LuRhAu2 (P4/mmm)

This crystal was built from ScRhAu2 (P4/mmm) by replacing Sc by Lu.

Method
We optimised the atoms and lattice with plane-wave r2SCAN in our DFT code, keeping the symmetry. For comparison we relaxed it with the hybrid HSE06 (our DFT code), PBEsol (our DFT code) and the machine-learned potential PET-OMat-S.

Computing times, on virtual CPUs of a shared AMD EPYC server
Method | k-points | One run
r2SCAN (our DFT code) | 10×10×9 | 48 s on 1 CPU
r2SCAN (VASP) | 10×10×9 | not given
PBEsol (our DFT code) | 10×10×9 | 32 s on 1 CPU
SCAN (VASP) | 10×10×9 | not given
HISS (our DFT code) | 8×8×7 | 31 s on 4 CPUs
HSE06 (our DFT code) | 8×8×7 | 30 s on 4 CPUs
PET-OMat-S | n/a | under 1 s on 1 CPU
PBEsol+DMFT (w2dynamics) | 14×14×12 | not given
One run is the wall time to compute the 4-atom cell from scratch, at fixed geometry with those k-points, plus any analysis of its bands, orbitals and charges, which differs between methods. DMFT's k-points and times are for primitive cells, which can have fewer atoms, and one run covers its bands and all the iterations of its loop.

HSE06 tends to make a metal's bands too wide and its moments too large, so a GGA is often nearer to measurement. The density of states is a broadened average over interpolated bands, and can be 20% or more from the value at the Fermi level itself.

Structure
data_LuRhAu2
_symmetry_space_group_name_H-M 'P4/mmm'
_symmetry_Int_Tables_number 123
_cell_length_a 4.035
_cell_length_b 4.035
_cell_length_c 4.294
_cell_angle_alpha 90
_cell_angle_beta 90
_cell_angle_gamma 90
loop_
_atom_site_label
_atom_site_fract_x
_atom_site_fract_y
_atom_site_fract_z
Lu1 0 0 0
Rh1 0.5 0.5 0
Au1 0 0.5 0.5

Stability
At 0 K, r2SCAN finds no imaginary vibration at the zone centre.

Properties
Property | r2SCAN | HSE06 | PBEsol | PET-OMat-S
Formation energy (eV/atom) | −0.763 | −0.797 | −0.722 | −0.758
Volume per atom (Å³) | 17.47 | 17.58 | 17.06 | 17.78
Bulk modulus (GPa) | n/a | 147 | 164 | 138
Density of states at E_F (states/eV per atom) | 0.14 | 0.12 | 0.14 | n/a
Shear modulus (GPa) | n/a | 49 | 60 | 52
Debye temperature from elasticity (K) | n/a | 227 | 248 | 234
Highest phonon at Γ (cm⁻¹) | 161 | 159 | 167 | 159

It has no band gap in r2SCAN. It has none in HISS or HSE06 either. Dynamical mean-field theory (PBEsol+DMFT in w2dynamics; U = 4.5 eV and J = 0.67 eV on Rh d; no 4f states) describes the paramagnet at 600 K. Such results depend on U and J. The paramagnet is a Fermi liquid. It has a mass enhancement of 1.0 and no large unscreened d moment.